Relaxed structures: Al2PAs

Films of Al2PAs with (100) faces were cut to different thicknesses. Each has the bulk's composition, and bare surfaces. Indices refer to the conventional cell of the ordered crystal (Pmn21). On the hexagonal axes of the simpler crystal in which P and As aren't told apart, (100) is of the type {11-20}. The in-plane lattice was held at the bulk's, and all atoms relaxed.

Al2PAs (Pmn21), relaxed in HSE06 (VASP):
{"group": "Pmn2_1", "cell": {"a": 3.932, "b": 13.623, "c": 6.458}, "sites": [["Al", "2a", 0, 0.2928, 0.0073], ["Al", "2a", 0, 0.4632, 0.4935], ["Al", "2a", 0, 0.7907, 0.9925], ["Al", "2a", 0, 0.9532, 0.5062], ["As", "2a", 0, 0.2946, 0.6254], ["As", "2a", 0, 0.9586, 0.1276], ["P", "2a", 0, 0.4582, 0.1225], ["P", "2a", 0, 0.7886, 0.6249]]}

Al2PAs (Pmn21), relaxed in r2SCAN (VASP):
{"group": "Pmn2_1", "cell": {"a": 3.934, "b": 13.617, "c": 6.463}, "sites": [["Al", "2a", 0, 0.2928, 0.0071], ["Al", "2a", 0, 0.4631, 0.4935], ["Al", "2a", 0, 0.7908, 0.9925], ["Al", "2a", 0, 0.9532, 0.506], ["As", "2a", 0, 0.2944, 0.6255], ["As", "2a", 0, 0.9587, 0.1277], ["P", "2a", 0, 0.4582, 0.1227], ["P", "2a", 0, 0.7886, 0.6251]]}

The (100) surface of Al2PAs (Pmn21), 3.9 Å film, relaxed in HSE06 (VASP):
16
Lattice="13.6226 0 0 0 6.4582 0 0 0 14.9682" pbc="T T F"
As 0.593 4.154 6.232
As 9.621 0.926 6.251
P 2.793 0.93 6.395
P 7.428 4.161 6.417
Al 2.521 3.085 7.176
Al 9.341 3.132 7.169
Al 0.897 6.345 7.18
Al 7.675 6.329 7.165
Al 5.948 3.1 7.803
Al 12.725 3.116 7.788
Al 11.101 6.314 7.793
Al 4.282 6.361 7.799
P 6.195 0.932 8.552
P 10.83 4.159 8.573
As 13.03 0.925 8.736
As 4.001 4.155 8.717

The (100) surface of Al2PAs (Pmn21), 3.9 Å film, relaxed in PBEsol (GPAW):
16
Lattice="13.6307 0 0 0 6.4646 0 0 0 14.9682" pbc="T T F"
As 9.631 0.928 6.227
As 0.589 4.159 6.202
P 2.792 0.932 6.368
P 7.435 4.167 6.395
Al 2.516 3.087 7.183
Al 9.347 3.133 7.182
Al 0.899 6.348 7.19
Al 7.685 6.336 7.177
Al 5.946 3.104 7.792
Al 12.732 3.115 7.778
Al 11.115 6.32 7.785
Al 4.283 6.365 7.786
P 6.196 0.935 8.573
P 10.839 4.165 8.6
As 3.999 4.161 8.741
As 13.042 0.927 8.766

The (100) surface of Al2PAs (Pmn21), 3.9 Å film, relaxed in r2SCAN (VASP):
16
Lattice="13.6173 0 0 0 6.4631 0 0 0 14.9682" pbc="T T F"
As 0.59 4.157 6.236
As 9.622 0.927 6.257
P 2.791 0.931 6.403
P 7.425 4.165 6.428
Al 2.519 3.087 7.171
Al 9.338 3.133 7.166
Al 0.896 6.349 7.176
Al 7.673 6.334 7.161
Al 5.944 3.103 7.807
Al 12.722 3.118 7.792
Al 11.098 6.319 7.798
Al 4.279 6.365 7.802
P 6.192 0.933 8.541
P 10.826 4.162 8.565
As 13.027 0.926 8.732
As 3.996 4.158 8.711

The (100) surface of Al2PAs (Pmn21), 5.9 Å film, relaxed in HSE06 (VASP):
24
Lattice="13.6226 0 0 0 6.4582 0 0 0 16.9364" pbc="T T F"
As 9.771 0.834 6.268
As 0.399 4.064 6.25
P 2.984 0.852 6.375
P 7.28 4.08 6.393
Al 2.483 3.044 6.861
Al 9.302 3.109 6.892
Al 0.965 6.315 6.854
Al 7.686 6.294 6.899
Al 10.677 0.093 8.468
Al 3.922 0.2 8.468
P 6.249 0.895 8.468
As 13.05 0.898 8.468
Al 6.368 3.337 8.468
Al 13.088 3.414 8.468
As 3.991 4.133 8.468
P 10.767 4.12 8.468
Al 9.302 3.109 10.045
Al 7.686 6.294 10.038
Al 2.483 3.044 10.076
Al 0.965 6.315 10.083
P 7.28 4.08 10.543
P 2.984 0.852 10.562
As 9.771 0.834 10.668
As 0.399 4.064 10.686

The (100) surface of Al2PAs (Pmn21), 5.9 Å film, relaxed in PBEsol (GPAW):
24
Lattice="13.6307 0 0 0 6.4646 0 0 0 16.9364" pbc="T T F"
As 9.789 0.83 6.246
As 0.385 4.064 6.229
P 2.998 0.85 6.356
P 7.274 4.081 6.374
Al 2.472 3.042 6.875
Al 9.299 3.105 6.905
Al 0.976 6.314 6.867
Al 7.702 6.296 6.912
Al 10.663 0.098 8.468
Al 3.912 0.214 8.468
P 6.246 0.904 8.468
As 13.048 0.907 8.468
Al 6.389 3.346 8.468
Al 13.11 3.432 8.468
As 4.002 4.147 8.468
P 10.781 4.13 8.468
Al 9.299 3.105 10.031
Al 7.702 6.296 10.024
Al 2.472 3.042 10.062
Al 0.976 6.314 10.069
P 2.998 0.85 10.581
P 7.274 4.081 10.563
As 9.789 0.83 10.69
As 0.385 4.064 10.708

The (100) surface of Al2PAs (Pmn21), 5.9 Å film, relaxed in r2SCAN (VASP):
24
Lattice="13.6173 0 0 0 6.4631 0 0 0 16.9364" pbc="T T F"
As 9.765 0.834 6.269
As 0.401 4.068 6.252
P 2.976 0.855 6.38
P 7.283 4.085 6.398
Al 0.957 6.322 6.848
Al 2.487 3.049 6.855
Al 9.305 3.111 6.886
Al 7.679 6.301 6.894
Al 10.674 0.086 8.468
Al 3.923 0.194 8.468
P 6.245 0.895 8.468
As 13.041 0.897 8.468
Al 6.365 3.335 8.468
Al 13.08 3.41 8.468
As 3.993 4.136 8.468
P 10.765 4.121 8.468
Al 7.679 6.301 10.042
Al 2.487 3.049 10.081
Al 9.305 3.111 10.05
Al 0.957 6.322 10.089
P 7.283 4.085 10.538
P 2.976 0.855 10.556
As 9.765 0.834 10.667
As 0.401 4.068 10.685

The (100) surface of Al2PAs (Pmn21), 7.9 Å film, relaxed in HSE06 (VASP):
32
Lattice="13.6226 0 0 0 6.4582 0 0 0 18.9046" pbc="T T F"
As 9.724 0.825 6.242
As 0.442 4.053 6.221
P 2.958 0.839 6.39
P 7.311 4.069 6.413
Al 2.462 3.006 6.975
Al 9.285 3.061 7.003
Al 0.985 6.268 6.957
Al 7.705 6.257 7.022
Al 10.732 0.048 8.336
Al 13.041 3.363 8.341
Al 3.956 0.148 8.397
Al 6.327 3.292 8.394
P 6.238 0.877 8.5
As 13.055 0.882 8.48
As 3.995 4.111 8.496
P 10.768 4.107 8.485
P 2.855 0.878 10.42
As 9.627 0.882 10.408
As 0.568 4.111 10.425
P 7.384 4.106 10.404
Al 7.296 0.063 10.511
Al 9.666 3.377 10.507
Al 0.582 0.134 10.564
Al 2.891 3.278 10.569
Al 5.917 3.028 11.883
Al 12.637 3.039 11.947
Al 11.161 6.235 11.929
Al 4.338 6.29 11.902
P 6.312 0.84 12.491
P 10.665 4.068 12.515
As 13.181 0.824 12.684
As 3.899 4.054 12.662

The (100) surface of Al2PAs (Pmn21), 7.9 Å film, relaxed in PBEsol (GPAW):
32
Lattice="13.6307 0 0 0 6.4646 0 0 0 18.9046" pbc="T T F"
As 9.74 0.821 6.217
As 0.43 4.053 6.199
P 2.968 0.837 6.374
P 7.309 4.07 6.395
Al 2.443 2.999 7.002
Al 9.28 3.051 7.023
Al 1 6.261 6.981
Al 7.727 6.254 7.044
Al 10.727 0.054 8.332
Al 13.055 3.378 8.339
Al 3.953 0.158 8.398
Al 6.34 3.3 8.393
P 6.239 0.885 8.501
As 13.055 0.892 8.48
As 4.004 4.123 8.497
P 10.779 4.118 8.485
P 2.852 0.886 10.419
As 9.626 0.891 10.407
As 0.576 4.124 10.424
P 7.392 4.117 10.404
Al 7.29 0.067 10.512
Al 9.678 3.391 10.506
Al 0.575 0.146 10.566
Al 2.904 3.287 10.573
Al 5.904 3.021 11.861
Al 12.631 3.028 11.923
Al 11.188 6.231 11.903
Al 4.351 6.283 11.882
P 6.321 0.837 12.51
P 10.663 4.069 12.531
As 13.201 0.821 12.705
As 3.891 4.053 12.688

The (100) surface of Al2PAs (Pmn21), 7.9 Å film, relaxed in r2SCAN (VASP):
32
Lattice="13.6173 0 0 0 6.4631 0 0 0 18.9046" pbc="T T F"
As 9.721 0.828 6.247
As 0.441 4.057 6.224
P 2.954 0.841 6.394
P 7.31 4.075 6.419
Al 0.977 6.278 6.943
Al 2.468 3.014 6.959
Al 9.288 3.069 6.991
Al 7.696 6.267 7.008
Al 10.729 0.044 8.34
Al 13.035 3.359 8.343
Al 3.956 0.142 8.397
Al 6.323 3.29 8.395
P 6.236 0.876 8.496
As 13.049 0.881 8.475
As 3.994 4.112 8.489
P 10.765 4.109 8.482
P 2.853 0.877 10.422
As 9.623 0.881 10.416
As 0.568 4.112 10.43
P 7.382 4.107 10.409
Al 7.294 0.058 10.509
Al 9.662 3.374 10.508
Al 0.582 0.128 10.562
Al 2.889 3.276 10.565
Al 5.922 3.036 11.897
Al 11.149 6.245 11.945
Al 4.329 6.3 11.914
Al 12.64 3.046 11.962
P 6.307 0.844 12.485
P 10.663 4.073 12.511
As 13.177 0.825 12.681
As 3.896 4.059 12.657

The (100) surface of Al2PAs (Pmn21), 9.8 Å film, relaxed in HSE06 (VASP):
40
Lattice="13.6226 0 0 0 6.4582 0 0 0 20.8728" pbc="T T F"
As 0.429 4.034 6.228
As 9.73 0.804 6.265
P 2.97 0.82 6.4
P 7.303 4.049 6.44
Al 2.462 2.99 6.943
Al 0.988 6.252 6.924
Al 9.281 3.042 7.001
Al 7.707 6.239 7.022
Al 10.727 0.032 8.372
Al 3.952 0.133 8.424
As 13.044 0.875 8.424
Al 6.332 3.274 8.437
Al 13.043 3.35 8.362
As 4.009 4.105 8.44
P 6.227 0.866 8.487
P 10.777 4.094 8.47
Al 7.31 0.032 10.436
Al 0.618 0.106 10.436
P 2.88 0.865 10.436
As 9.638 0.857 10.436
Al 2.853 3.253 10.436
Al 9.653 3.344 10.436
As 0.54 4.097 10.436
P 7.376 4.083 10.436
Al 3.952 0.133 12.448
P 6.227 0.866 12.386
As 13.044 0.875 12.449
Al 6.332 3.274 12.436
As 4.009 4.105 12.433
P 10.777 4.094 12.403
Al 10.727 0.032 12.501
Al 13.043 3.35 12.511
Al 2.462 2.99 13.93
Al 9.281 3.042 13.872
Al 7.707 6.239 13.851
Al 0.988 6.252 13.949
P 7.303 4.049 14.432
P 2.97 0.82 14.473
As 9.73 0.804 14.607
As 0.429 4.034 14.645

The (100) surface of Al2PAs (Pmn21), 9.8 Å film, relaxed in PBEsol (GPAW):
40
Lattice="13.6307 0 0 0 6.4646 0 0 0 20.8728" pbc="T T F"
As 9.748 0.798 6.242
As 0.415 4.032 6.205
P 2.982 0.816 6.382
P 7.3 4.048 6.422
Al 1.003 6.243 6.945
Al 2.441 2.981 6.966
Al 9.275 3.03 7.022
Al 7.73 6.233 7.044
Al 10.723 0.036 8.37
Al 3.949 0.142 8.423
As 13.045 0.882 8.42
Al 6.345 3.281 8.435
Al 13.058 3.363 8.36
As 4.018 4.116 8.432
P 6.226 0.872 8.483
P 10.788 4.103 8.469
Al 7.306 0.037 10.436
Al 0.617 0.116 10.436
P 2.882 0.874 10.436
As 9.637 0.865 10.436
Al 2.864 3.264 10.436
Al 9.66 3.356 10.436
As 0.547 4.109 10.436
P 7.381 4.094 10.436
P 6.226 0.872 12.39
Al 6.345 3.281 12.438
As 4.018 4.116 12.441
P 10.788 4.103 12.403
Al 10.723 0.036 12.503
Al 3.949 0.142 12.45
As 13.045 0.882 12.452
Al 13.058 3.363 12.513
Al 7.73 6.233 13.829
Al 2.441 2.981 13.907
Al 9.275 3.03 13.851
Al 1.003 6.243 13.927
P 2.982 0.816 14.491
P 7.3 4.048 14.451
As 9.748 0.798 14.631
As 0.415 4.032 14.667

The (100) surface of Al2PAs (Pmn21), 9.8 Å film, relaxed in r2SCAN (VASP):
40
Lattice="13.6173 0 0 0 6.4631 0 0 0 20.8728" pbc="T T F"
As 0.43 4.039 6.229
As 9.726 0.808 6.266
P 2.966 0.824 6.404
P 7.303 4.056 6.444
Al 2.466 2.997 6.932
Al 0.981 6.261 6.912
Al 9.283 3.05 6.989
Al 7.698 6.249 7.01
Al 10.724 0.029 8.372
Al 3.952 0.129 8.424
As 13.038 0.874 8.423
Al 6.329 3.275 8.436
Al 13.037 3.348 8.363
As 4.007 4.107 8.438
P 6.225 0.866 8.485
P 10.773 4.096 8.468
Al 7.308 0.028 10.436
Al 0.618 0.101 10.436
P 2.88 0.864 10.436
As 9.635 0.856 10.436
Al 2.853 3.251 10.436
Al 9.649 3.342 10.436
As 0.541 4.098 10.436
P 7.371 4.084 10.436
Al 3.952 0.129 12.449
P 6.225 0.866 12.388
Al 6.329 3.275 12.437
As 4.007 4.107 12.434
P 10.773 4.096 12.404
Al 10.724 0.029 12.501
As 13.038 0.874 12.45
Al 13.037 3.348 12.51
Al 2.466 2.997 13.941
Al 9.283 3.05 13.884
Al 7.698 6.249 13.863
Al 0.981 6.261 13.96
P 7.303 4.056 14.429
P 2.966 0.824 14.469
As 9.726 0.808 14.607
As 0.43 4.039 14.644
